Relaxed structures: CdSnO3

Biaxial strain was applied to CdSnO3 in the (11-20) plane. Positive strain is tensile. Indices refer to the conventional cell of the ordered crystal (R-3). The atoms and the rest of the lattice relaxed, so that the only stress is the imposed one.

CdSnO3 (R-3), +1.5% biaxial strain in the (11-20) plane, relaxed in PBEsol (VASP):
{"group": "P-1", "cell": {"a": 5.419, "b": 5.536, "c": 5.966, "alpha": 90.81, "beta": 116.88, "gamma": 119.28}, "sites": [["Cd", "2i", 0.2729, 0.6368, 0.9039], ["O", "2i", 0.1716, 0.2124, 0.7299], ["O", "2i", 0.232, 0.4444, 0.2715], ["O", "2i", 0.4834, 0.0368, 0.2696], ["Sn", "2i", 0.3097, 0.157, 0.4632]]}

CdSnO3 (R-3), +3% biaxial strain in the (11-20) plane, relaxed in PBEsol (VASP):
{"group": "P-1", "cell": {"a": 5.345, "b": 5.581, "c": 6.022, "alpha": 91.51, "beta": 116.26, "gamma": 118.6}, "sites": [["Cd", "2i", 0.2788, 0.6403, 0.9062], ["O", "2i", 0.1687, 0.2118, 0.7285], ["O", "2i", 0.2326, 0.4444, 0.2743], ["O", "2i", 0.4848, 0.0363, 0.271], ["Sn", "2i", 0.3119, 0.1601, 0.4651]]}

CdSnO3 (R-3), +4.5% biaxial strain in the (11-20) plane, relaxed in PBEsol (VASP):
{"group": "P-1", "cell": {"a": 5.272, "b": 5.625, "c": 6.072, "alpha": 92.27, "beta": 115.52, "gamma": 117.89}, "sites": [["Cd", "2i", 0.2667, 0.6442, 0.9078], ["O", "2i", 0.1764, 0.9634, 0.727], ["O", "2i", 0.2284, 0.7888, 0.2724], ["O", "2i", 0.4888, 0.4438, 0.277], ["Sn", "2i", 0.3164, 0.1633, 0.4674]]}

CdSnO3 (R-3), +4.5% biaxial strain in the (11-20) plane, other dimensions held, relaxed in PBEsol (VASP):
{"group": "P-1", "cell": {"a": 5.493, "b": 5.68, "c": 6.129, "alpha": 63.04, "beta": 63.38, "gamma": 61.08}, "sites": [["Cd", "2i", 0.3644, 0.3627, 0.899], ["O", "2i", 0.041, 0.7902, 0.7257], ["O", "2i", 0.2113, 0.5556, 0.2787], ["O", "2i", 0.4466, 0.0391, 0.7246], ["Sn", "2i", 0.1538, 0.1598, 0.5316]]}
